Relaxed structures: Mg2LaNbO6

In Mg2LaNbO6, every La atom was replaced by Al, Ti or In. Each began in the structure of Mg2LaNbO6, and the atoms and the lattice relaxed within its symmetry.

Mg2LaNbO6 (R3), relaxed in PBEsol (our DFT code):
{"group": "R3", "cell": {"a": 5.378, "c": 14.252}, "sites": [["La", "3a", 0, 0, 0.2661], ["Mg", "3a", 0, 0, 0.0021], ["Mg", "3a", 0, 0, 0.4951], ["Nb", "3a", 0, 0, 0.7945], ["O", "9b", 0.0023, 0.3439, 0.0717], ["O", "9b", 0.0934, 0.7293, 0.562]]}

Mg2LaNbO6 (R3), relaxed in LDA (VASP):
{"group": "R3", "cell": {"a": 5.324, "c": 14.056}, "sites": [["La", "3a", 0, 0, 0.265], ["Mg", "3a", 0, 0, 0.0023], ["Mg", "3a", 0, 0, 0.4945], ["Nb", "3a", 0, 0, 0.7943], ["O", "9b", 0.0045, 0.3277, 0.4052], ["O", "9b", 0.0967, 0.7337, 0.5625]]}

Mg2LaNbO6 (R3), relaxed in r2SCAN-L (VASP):
{"group": "R3", "cell": {"a": 5.381, "c": 14.269}, "sites": [["La", "3a", 0, 0, 0.7354], ["Mg", "3a", 0, 0, 0.5053], ["Mg", "3a", 0, 0, 0.9983], ["Nb", "3a", 0, 0, 0.2057], ["O", "9b", 0.0079, 0.337, 0.261], ["O", "9b", 0.0293, 0.5996, 0.7711]]}

Mg2LaNbO6 (R3), relaxed in HSE06 (our DFT code):
{"group": "R3", "cell": {"a": 5.381, "c": 14.319}, "sites": [["La", "3a", 0, 0, 0.2667], ["Mg", "3a", 0, 0, 0.0018], ["Mg", "3a", 0, 0, 0.4956], ["Nb", "3a", 0, 0, 0.7948], ["O", "9b", 0.0094, 0.3341, 0.4055], ["O", "9b", 0.0935, 0.7287, 0.5613]]}

Mg2LaNbO6 (R3), relaxed in HISS (our DFT code):
{"group": "R3", "cell": {"a": 5.366, "c": 14.277}, "sites": [["La", "3a", 0, 0, 0.2673], ["Mg", "3a", 0, 0, 0.0021], ["Mg", "3a", 0, 0, 0.4956], ["Nb", "3a", 0, 0, 0.7952], ["O", "9b", 0.0097, 0.3344, 0.4053], ["O", "9b", 0.0947, 0.7297, 0.561]]}

Mg2AlNbO6 (R3), relaxed in PBEsol (our DFT code):
{"group": "R3", "cell": {"a": 5.074, "c": 13.548}, "sites": [["Al", "3a", 0, 0, 0.2943], ["Mg", "3a", 0, 0, 0.0035], ["Mg", "3a", 0, 0, 0.5096], ["Nb", "3a", 0, 0, 0.7945], ["O", "9b", 0.0097, 0.6298, 0.5609], ["O", "9b", 0.0207, 0.3861, 0.0581]]}

Mg2AlNbO6 (R3), relaxed in HSE06 (our DFT code):
{"group": "R3", "cell": {"a": 5.059, "c": 13.541}, "sites": [["Al", "3a", 0, 0, 0.7063], ["Mg", "3a", 0, 0, 0.4907], ["Mg", "3a", 0, 0, 0.9973], ["Nb", "3a", 0, 0, 0.206], ["O", "9b", 0.0467, 0.7031, 0.7722], ["O", "9b", 0.052, 0.3531, 0.2747]]}

Mg2AlNbO6 (R3), relaxed in HISS (our DFT code):
{"group": "R3", "cell": {"a": 5.043, "c": 13.485}, "sites": [["Al", "3a", 0, 0, 0.2937], ["Mg", "3a", 0, 0, 0.0032], ["Mg", "3a", 0, 0, 0.5093], ["Nb", "3a", 0, 0, 0.794], ["O", "9b", 0.0105, 0.6299, 0.561], ["O", "9b", 0.0197, 0.3856, 0.0587]]}

Mg2TiNbO6 (R3), spin-polarized, relaxed in r2SCAN (our DFT code):
{"group": "R3", "cell": {"a": 5.141, "c": 13.917}, "sites": [["Mg", "3a", 0, 0, 0.4961], ["Mg", "3a", 0, 0, 0.9979], ["Nb", "3a", 0, 0, 0.2061], ["O", "9b", 0.0406, 0.6893, 0.7722], ["O", "9b", 0.0408, 0.3534, 0.2724], ["Ti", "3a", 0, 0, 0.7068]]}

Mg2TiNbO6 (R3), spin-polarized, relaxed in HSE06 (our DFT code):
{"group": "R3", "cell": {"a": 5.172, "c": 13.805}, "sites": [["Mg", "3a", 0, 0, 0.4957], ["Mg", "3a", 0, 0, 0.9979], ["Nb", "3a", 0, 0, 0.2064], ["O", "9b", 0.0354, 0.3432, 0.2715], ["O", "9b", 0.043, 0.6812, 0.7729], ["Ti", "3a", 0, 0, 0.7078]]}

Mg2TiNbO6 (R3), spin-polarized, relaxed in HISS (our DFT code):
{"group": "R3", "cell": {"a": 5.161, "c": 13.758}, "sites": [["Mg", "3a", 0, 0, 0.0024], ["Mg", "3a", 0, 0, 0.5047], ["Nb", "3a", 0, 0, 0.7938], ["O", "9b", 0.0097, 0.3692, 0.0619], ["O", "9b", 0.0136, 0.7103, 0.8934], ["Ti", "3a", 0, 0, 0.2924]]}

Mg2InNbO6 (R3), relaxed in LDA (VASP):
{"group": "R3", "cell": {"a": 5.195, "c": 13.962}, "sites": [["In", "3a", 0, 0, 0.713], ["Mg", "3a", 0, 0, 0.4983], ["Mg", "3a", 0, 0, 0.9997], ["Nb", "3a", 0, 0, 0.2069], ["O", "9b", 0.0114, 0.716, 0.1064], ["O", "9b", 0.0273, 0.3443, 0.2679]]}

Mg2InNbO6 (R3), relaxed in r2SCAN-L (VASP):
{"group": "R3", "cell": {"a": 5.244, "c": 14.132}, "sites": [["In", "3a", 0, 0, 0.2865], ["Mg", "3a", 0, 0, 0.5015], ["Mg", "3a", 0, 0, 0.9998], ["Nb", "3a", 0, 0, 0.793], ["O", "9b", 0.0101, 0.3593, 0.0657], ["O", "9b", 0.0502, 0.68, 0.5604]]}

Mg2InNbO6 (R3), relaxed in r2SCAN (our DFT code):
{"group": "R3", "cell": {"a": 5.243, "c": 14.121}, "sites": [["In", "3a", 0, 0, 0.2871], ["Mg", "3a", 0, 0, 0.5023], ["Mg", "3a", 0, 0, 0.9999], ["Nb", "3a", 0, 0, 0.7929], ["O", "9b", 0.0092, 0.3608, 0.0654], ["O", "9b", 0.0481, 0.6766, 0.5602]]}

Mg2InNbO6 (R3), relaxed in HSE06 (our DFT code):
{"group": "R3", "cell": {"a": 5.234, "c": 14.107}, "sites": [["In", "3a", 0, 0, 0.7128], ["Mg", "3a", 0, 0, 0.4972], ["Mg", "3a", 0, 0, 0], ["Nb", "3a", 0, 0, 0.2068], ["O", "9b", 0.0081, 0.7143, 0.1068], ["O", "9b", 0.0281, 0.3406, 0.2678]]}

Mg2InNbO6 (R3), relaxed in HISS (our DFT code):
{"group": "R3", "cell": {"a": 5.213, "c": 14.044}, "sites": [["In", "3a", 0, 0, 0.2878], ["Mg", "3a", 0, 0, 0.0006], ["Mg", "3a", 0, 0, 0.5029], ["Nb", "3a", 0, 0, 0.7935], ["O", "9b", 0.0075, 0.3624, 0.0652], ["O", "9b", 0.0463, 0.6728, 0.5596]]}

Mg2InNbO6 (R3), held on the lattice of Mg2LaNbO6, relaxed in PBEsol (our DFT code):
{"group": "R3", "cell": {"a": 5.378, "c": 14.252}, "sites": [["In", "3a", 0, 0, 0.7135], ["Mg", "3a", 0, 0, 0.0001], ["Mg", "3a", 0, 0, 0.4952], ["Nb", "3a", 0, 0, 0.2074], ["O", "9b", 0.0037, 0.7138, 0.107], ["O", "9b", 0.0311, 0.3369, 0.2679]]}

Mg2InNbO6 (R3), held on the lattice of Mg2LaNbO6, relaxed in r2SCAN (our DFT code):
{"group": "R3", "cell": {"a": 5.389, "c": 14.295}, "sites": [["In", "3a", 0, 0, 0.7133], ["Mg", "3a", 0, 0, 0.0007], ["Mg", "3a", 0, 0, 0.4951], ["Nb", "3a", 0, 0, 0.2076], ["O", "9b", 0.0038, 0.7133, 0.1068], ["O", "9b", 0.0309, 0.337, 0.2679]]}

Mg2InNbO6 (R3), held on the lattice of Mg2LaNbO6, relaxed in HSE06 (our DFT code):
{"group": "R3", "cell": {"a": 5.381, "c": 14.321}, "sites": [["In", "3a", 0, 0, 0.7135], ["Mg", "3a", 0, 0, 0.0012], ["Mg", "3a", 0, 0, 0.4945], ["Nb", "3a", 0, 0, 0.2075], ["O", "9b", 0.002, 0.7129, 0.107], ["O", "9b", 0.0315, 0.3346, 0.2677]]}

Mg2InNbO6 (R3), held on the lattice of Mg2LaNbO6, relaxed in HISS (our DFT code):
{"group": "R3", "cell": {"a": 5.366, "c": 14.278}, "sites": [["In", "3a", 0, 0, 0.7127], ["Mg", "3a", 0, 0, 0.0004], ["Mg", "3a", 0, 0, 0.4944], ["Nb", "3a", 0, 0, 0.207], ["O", "9b", 0.0331, 0.3347, 0.2681], ["O", "9b", 0.0455, 0.6675, 0.7741]]}
